Relaxed structures: YCu2Sn2

Biaxial strain was applied to YCu2Sn2 in the (001) plane. Positive strain is tensile. The atoms and the rest of the lattice relaxed, so that the only stress is the imposed one.

YCu2Sn2 (P4/nmm), unstable to distortion according to a learned potential, relaxed in r2SCAN:
{"group": "P4/nmm", "origin": 2, "cell": {"a": 4.341, "c": 10.739}, "sites": [["Cu", "2a", 0.25, 0.75, 0], ["Cu", "2c", 0.25, 0.25, 0.3605], ["Sn", "2b", 0.25, 0.75, 0.5], ["Sn", "2c", 0.25, 0.25, 0.1294], ["Y", "2c", 0.25, 0.25, 0.7649]]}

YCu2Sn2 (P4/nmm), unstable to distortion according to a learned potential, relaxed in r2SCAN+D3(BJ)-ATM:
{"group": "P4/nmm", "origin": 2, "cell": {"a": 4.322, "c": 10.69}, "sites": [["Cu", "2a", 0.25, 0.75, 0], ["Cu", "2c", 0.25, 0.25, 0.3605], ["Sn", "2b", 0.25, 0.75, 0.5], ["Sn", "2c", 0.25, 0.25, 0.1294], ["Y", "2c", 0.25, 0.25, 0.7639]]}

YCu2Sn2 (P4/nmm), unstable to distortion according to a learned potential, relaxed in HSE06:
{"group": "P4/nmm", "origin": 2, "cell": {"a": 4.338, "c": 10.874}, "sites": [["Cu", "2a", 0.25, 0.75, 0], ["Cu", "2c", 0.25, 0.25, 0.3586], ["Sn", "2b", 0.25, 0.75, 0.5], ["Sn", "2c", 0.25, 0.25, 0.1298], ["Y", "2c", 0.25, 0.25, 0.7653]]}

YCu2Sn2 (P4/nmm), unstable to distortion according to a learned potential, relaxed in HSE12s:
{"group": "P4/nmm", "origin": 2, "cell": {"a": 4.339, "c": 10.912}, "sites": [["Cu", "2a", 0.25, 0.75, 0], ["Cu", "2c", 0.25, 0.25, 0.3582], ["Sn", "2b", 0.25, 0.75, 0.5], ["Sn", "2c", 0.25, 0.25, 0.13], ["Y", "2c", 0.25, 0.25, 0.7646]]}

YCu2Sn2 (P4/nmm), -2% biaxial strain in the (001) plane, relaxed in r2SCAN:
{"group": "P4/nmm", "origin": 2, "cell": {"a": 4.255, "c": 10.991}, "sites": [["Cu", "2a", 0.25, 0.75, 0], ["Cu", "2c", 0.25, 0.25, 0.3575], ["Sn", "2b", 0.25, 0.75, 0.5], ["Sn", "2c", 0.25, 0.25, 0.1315], ["Y", "2c", 0.25, 0.25, 0.7623]]}

YCu2Sn2 (P4/nmm), -2% biaxial strain in the (001) plane, relaxed in PBEsol:
{"group": "P4/nmm", "origin": 2, "cell": {"a": 4.222, "c": 10.91}, "sites": [["Cu", "2a", 0.25, 0.75, 0], ["Cu", "2c", 0.25, 0.25, 0.3572], ["Sn", "2b", 0.25, 0.75, 0.5], ["Sn", "2c", 0.25, 0.25, 0.1315], ["Y", "2c", 0.25, 0.25, 0.7604]]}

YCu2Sn2 (P4/nmm), -2% biaxial strain in the (001) plane, relaxed in r2SCAN+D3(BJ)-ATM:
{"group": "P4/nmm", "origin": 2, "cell": {"a": 4.236, "c": 10.95}, "sites": [["Cu", "2a", 0.25, 0.75, 0], ["Cu", "2c", 0.25, 0.25, 0.3575], ["Sn", "2b", 0.25, 0.75, 0.5], ["Sn", "2c", 0.25, 0.25, 0.1316], ["Y", "2c", 0.25, 0.25, 0.7613]]}

YCu2Sn2 (P4/nmm), -2% biaxial strain in the (001) plane, relaxed in HSE06:
{"group": "P4/nmm", "origin": 2, "cell": {"a": 4.251, "c": 11.18}, "sites": [["Cu", "2a", 0.25, 0.75, 0], ["Cu", "2c", 0.25, 0.25, 0.3555], ["Sn", "2b", 0.25, 0.75, 0.5], ["Sn", "2c", 0.25, 0.25, 0.1325], ["Y", "2c", 0.25, 0.25, 0.7638]]}

YCu2Sn2 (P4/nmm), -2% biaxial strain in the (001) plane, relaxed in HSE12s:
{"group": "P4/nmm", "origin": 2, "cell": {"a": 4.253, "c": 11.19}, "sites": [["Cu", "2a", 0.25, 0.75, 0], ["Cu", "2c", 0.25, 0.25, 0.3554], ["Sn", "2b", 0.25, 0.75, 0.5], ["Sn", "2c", 0.25, 0.25, 0.1326], ["Y", "2c", 0.25, 0.25, 0.7625]]}

YCu2Sn2 (P4/nmm), -1% biaxial strain in the (001) plane, relaxed in r2SCAN:
{"group": "P4/nmm", "origin": 2, "cell": {"a": 4.298, "c": 10.846}, "sites": [["Cu", "2a", 0.25, 0.75, 0], ["Cu", "2c", 0.25, 0.25, 0.3591], ["Sn", "2b", 0.25, 0.75, 0.5], ["Sn", "2c", 0.25, 0.25, 0.1303], ["Y", "2c", 0.25, 0.25, 0.7638]]}

YCu2Sn2 (P4/nmm), -1% biaxial strain in the (001) plane, relaxed in PBEsol:
{"group": "P4/nmm", "origin": 2, "cell": {"a": 4.265, "c": 10.765}, "sites": [["Cu", "2a", 0.25, 0.75, 0], ["Cu", "2c", 0.25, 0.25, 0.3588], ["Sn", "2b", 0.25, 0.75, 0.5], ["Sn", "2c", 0.25, 0.25, 0.1302], ["Y", "2c", 0.25, 0.25, 0.7624]]}

YCu2Sn2 (P4/nmm), -1% biaxial strain in the (001) plane, relaxed in r2SCAN+D3(BJ)-ATM:
{"group": "P4/nmm", "origin": 2, "cell": {"a": 4.28, "c": 10.799}, "sites": [["Cu", "2a", 0.25, 0.75, 0], ["Cu", "2c", 0.25, 0.25, 0.3591], ["Sn", "2b", 0.25, 0.75, 0.5], ["Sn", "2c", 0.25, 0.25, 0.1303], ["Y", "2c", 0.25, 0.25, 0.7629]]}

YCu2Sn2 (P4/nmm), -1% biaxial strain in the (001) plane, relaxed in HSE06:
{"group": "P4/nmm", "origin": 2, "cell": {"a": 4.295, "c": 10.981}, "sites": [["Cu", "2a", 0.25, 0.75, 0], ["Cu", "2c", 0.25, 0.25, 0.3574], ["Sn", "2b", 0.25, 0.75, 0.5], ["Sn", "2c", 0.25, 0.25, 0.1308], ["Y", "2c", 0.25, 0.25, 0.7643]]}

YCu2Sn2 (P4/nmm), -1% biaxial strain in the (001) plane, relaxed in HSE12s:
{"group": "P4/nmm", "origin": 2, "cell": {"a": 4.296, "c": 11.022}, "sites": [["Cu", "2a", 0.25, 0.75, 0], ["Cu", "2c", 0.25, 0.25, 0.357], ["Sn", "2b", 0.25, 0.75, 0.5], ["Sn", "2c", 0.25, 0.25, 0.1311], ["Y", "2c", 0.25, 0.25, 0.7636]]}

YCu2Sn2 (P4/nmm), +1% biaxial strain in the (001) plane, relaxed in r2SCAN:
{"group": "P4/nmm", "origin": 2, "cell": {"a": 4.385, "c": 10.628}, "sites": [["Cu", "2a", 0.25, 0.75, 0], ["Cu", "2c", 0.25, 0.25, 0.362], ["Sn", "2b", 0.25, 0.75, 0.5], ["Sn", "2c", 0.25, 0.25, 0.1284], ["Y", "2c", 0.25, 0.25, 0.7656]]}

YCu2Sn2 (P4/nmm), +1% biaxial strain in the (001) plane, relaxed in PBEsol:
{"group": "P4/nmm", "origin": 2, "cell": {"a": 4.351, "c": 10.537}, "sites": [["Cu", "2a", 0.25, 0.75, 0], ["Cu", "2c", 0.25, 0.25, 0.3618], ["Sn", "2b", 0.25, 0.75, 0.5], ["Sn", "2c", 0.25, 0.25, 0.1282], ["Y", "2c", 0.25, 0.25, 0.7643]]}

YCu2Sn2 (P4/nmm), +1% biaxial strain in the (001) plane, relaxed in r2SCAN+D3(BJ)-ATM:
{"group": "P4/nmm", "origin": 2, "cell": {"a": 4.366, "c": 10.582}, "sites": [["Cu", "2a", 0.25, 0.75, 0], ["Cu", "2c", 0.25, 0.25, 0.362], ["Sn", "2b", 0.25, 0.75, 0.5], ["Sn", "2c", 0.25, 0.25, 0.1284], ["Y", "2c", 0.25, 0.25, 0.7648]]}

YCu2Sn2 (P4/nmm), +1% biaxial strain in the (001) plane, relaxed in HSE06:
{"group": "P4/nmm", "origin": 2, "cell": {"a": 4.382, "c": 10.763}, "sites": [["Cu", "2a", 0.25, 0.75, 0], ["Cu", "2c", 0.25, 0.25, 0.3601], ["Sn", "2b", 0.25, 0.75, 0.5], ["Sn", "2c", 0.25, 0.25, 0.1288], ["Y", "2c", 0.25, 0.25, 0.7658]]}

YCu2Sn2 (P4/nmm), +1% biaxial strain in the (001) plane, relaxed in HSE12s:
{"group": "P4/nmm", "origin": 2, "cell": {"a": 4.383, "c": 10.8}, "sites": [["Cu", "2a", 0.25, 0.75, 0], ["Cu", "2c", 0.25, 0.25, 0.3596], ["Sn", "2b", 0.25, 0.75, 0.5], ["Sn", "2c", 0.25, 0.25, 0.129], ["Y", "2c", 0.25, 0.25, 0.765]]}

YCu2Sn2 (P4/nmm), +2% biaxial strain in the (001) plane, relaxed in r2SCAN:
{"group": "P4/nmm", "origin": 2, "cell": {"a": 4.428, "c": 10.514}, "sites": [["Cu", "2a", 0.25, 0.75, 0], ["Cu", "2c", 0.25, 0.25, 0.3636], ["Sn", "2b", 0.25, 0.75, 0.5], ["Sn", "2c", 0.25, 0.25, 0.1275], ["Y", "2c", 0.25, 0.25, 0.7657]]}

YCu2Sn2 (P4/nmm), +2% biaxial strain in the (001) plane, relaxed in PBEsol:
{"group": "P4/nmm", "origin": 2, "cell": {"a": 4.394, "c": 10.414}, "sites": [["Cu", "2a", 0.25, 0.75, 0], ["Cu", "2c", 0.25, 0.25, 0.3636], ["Sn", "2b", 0.25, 0.75, 0.5], ["Sn", "2c", 0.25, 0.25, 0.1273], ["Y", "2c", 0.25, 0.25, 0.764]]}

YCu2Sn2 (P4/nmm), +2% biaxial strain in the (001) plane, relaxed in r2SCAN+D3(BJ)-ATM:
{"group": "P4/nmm", "origin": 2, "cell": {"a": 4.409, "c": 10.47}, "sites": [["Cu", "2a", 0.25, 0.75, 0], ["Cu", "2c", 0.25, 0.25, 0.3636], ["Sn", "2b", 0.25, 0.75, 0.5], ["Sn", "2c", 0.25, 0.25, 0.1276], ["Y", "2c", 0.25, 0.25, 0.765]]}

YCu2Sn2 (P4/nmm), +2% biaxial strain in the (001) plane, relaxed in HSE06:
{"group": "P4/nmm", "origin": 2, "cell": {"a": 4.425, "c": 10.648}, "sites": [["Cu", "2a", 0.25, 0.75, 0], ["Cu", "2c", 0.25, 0.25, 0.3616], ["Sn", "2b", 0.25, 0.75, 0.5], ["Sn", "2c", 0.25, 0.25, 0.1279], ["Y", "2c", 0.25, 0.25, 0.7654]]}

YCu2Sn2 (P4/nmm), +2% biaxial strain in the (001) plane, relaxed in HSE12s:
{"group": "P4/nmm", "origin": 2, "cell": {"a": 4.427, "c": 10.681}, "sites": [["Cu", "2a", 0.25, 0.75, 0], ["Cu", "2c", 0.25, 0.25, 0.3611], ["Sn", "2b", 0.25, 0.75, 0.5], ["Sn", "2c", 0.25, 0.25, 0.128], ["Y", "2c", 0.25, 0.25, 0.7645]]}

YCu2Sn2 (P4/nmm), +2% biaxial strain in the (001) plane, other dimensions held, relaxed in r2SCAN:
{"group": "P4/nmm", "origin": 2, "cell": {"a": 4.428, "c": 10.737}, "sites": [["Cu", "2a", 0.25, 0.75, 0], ["Cu", "2c", 0.25, 0.25, 0.362], ["Sn", "2b", 0.25, 0.75, 0.5], ["Sn", "2c", 0.25, 0.25, 0.1283], ["Y", "2c", 0.25, 0.25, 0.7683]]}

YCu2Sn2 (P4/nmm), +2% biaxial strain in the (001) plane, other dimensions held, relaxed in PBEsol:
{"group": "P4/nmm", "origin": 2, "cell": {"a": 4.394, "c": 10.651}, "sites": [["Cu", "2a", 0.25, 0.75, 0], ["Cu", "2c", 0.25, 0.25, 0.3616], ["Sn", "2b", 0.25, 0.75, 0.5], ["Sn", "2c", 0.25, 0.25, 0.128], ["Y", "2c", 0.25, 0.25, 0.7667]]}

YCu2Sn2 (P4/nmm), +2% biaxial strain in the (001) plane, other dimensions held, relaxed in r2SCAN+D3(BJ)-ATM:
{"group": "P4/nmm", "origin": 2, "cell": {"a": 4.409, "c": 10.689}, "sites": [["Cu", "2a", 0.25, 0.75, 0], ["Cu", "2c", 0.25, 0.25, 0.3619], ["Sn", "2b", 0.25, 0.75, 0.5], ["Sn", "2c", 0.25, 0.25, 0.1283], ["Y", "2c", 0.25, 0.25, 0.7673]]}

YCu2Sn2 (P4/nmm), +2% biaxial strain in the (001) plane, other dimensions held, relaxed in HSE06:
{"group": "P4/nmm", "origin": 2, "cell": {"a": 4.425, "c": 10.873}, "sites": [["Cu", "2a", 0.25, 0.75, 0], ["Cu", "2c", 0.25, 0.25, 0.3598], ["Sn", "2b", 0.25, 0.75, 0.5], ["Sn", "2c", 0.25, 0.25, 0.1287], ["Y", "2c", 0.25, 0.25, 0.7684]]}

YCu2Sn2 (P4/nmm), +2% biaxial strain in the (001) plane, other dimensions held, relaxed in HSE12s:
{"group": "P4/nmm", "origin": 2, "cell": {"a": 4.427, "c": 10.911}, "sites": [["Cu", "2a", 0.25, 0.75, 0], ["Cu", "2c", 0.25, 0.25, 0.3594], ["Sn", "2b", 0.25, 0.75, 0.5], ["Sn", "2c", 0.25, 0.25, 0.1289], ["Y", "2c", 0.25, 0.25, 0.7673]]}
